Computed properties of Cu2HgGeS2Te2 (C2)

This crystal was built from Cu2CdGeS2Te2 (C2) by replacing Cd by Zn, then replacing Zn by Hg.

How was it computed?
Structure relaxed by r2SCAN in the program VASP. Also run on that structure: the hybrid HSE06 (VASP). Relaxed separately: PBEsol (VASP).

Computing times, on virtual CPUs of a shared AMD EPYC server
Method | k-points | One run
r2SCAN (VASP) | 7×7×7 | not given
r2SCAN (GPAW) | 7×7×7 | 6.5 min on 8 CPUs
PBEsol (VASP) | 7×7×7 | not given
MGGAC (VASP) | 7×7×7 | not given
HSE12 (VASP) | 3×3×3 | not given
HSE06 (VASP) | 4×4×4 | not given
One run is the wall time to compute the 8-atom cell from scratch, at fixed geometry with those k-points, plus any analysis of its bands, orbitals and charges, which differs between methods. Semilocal runs correct the energies, forces and stresses of HSE12 (VASP) for a coarse k-mesh, and a single run's time leaves them out.

Spin-orbit coupling is left out of the properties listed below, though the crystal holds Hg and Te. The formation energy's elemental references include the S8 molecule.

Where are the atoms?
data_Cu2HgGeS2Te2
_symmetry_space_group_name_H-M 'C2'
_symmetry_Int_Tables_number 5
_cell_length_a 12.526
_cell_length_b 5.843
_cell_length_c 5.847
_cell_angle_alpha 90
_cell_angle_beta 116.14
_cell_angle_gamma 90
loop_
_atom_site_label
_atom_site_fract_x
_atom_site_fract_y
_atom_site_fract_z
S1 0.1312 0.2383 0.399
Cu1 0.25 0.4952 0.6964
Ge1 0 0.0397 0.5
Hg1 0 0.4921 0
Te1 0.356 0.2784 0.1295

Cu has 2 S at 2.28 to 2.30 and 2 Te at 2.59 to 2.61 Å; Hg has 2 S at 2.64 and 2 Te at 2.80 Å; Ge has 2 S at 2.29 and 2 Te at 2.61 Å.

What is known of its stability?
At 0 K, the machine-learned potential SevenNet-l3i5 finds no imaginary vibration in a supercell of 64 atoms.

What does the calculation predict?
Method | Band gap (eV) | Formation energy (eV/atom) | Volume per atom (Å³)
r2SCAN | 0.06 | −0.242 | 24.01
HSE06 | 0.65 | n/a | n/a
PBEsol | 0.00 | −0.189 | 23.45

The r2SCAN gap is so narrow that the bands may be crossed or inverted. The hybrid HSE12 in the program VASP disagrees on the band gap, giving 0.95 eV.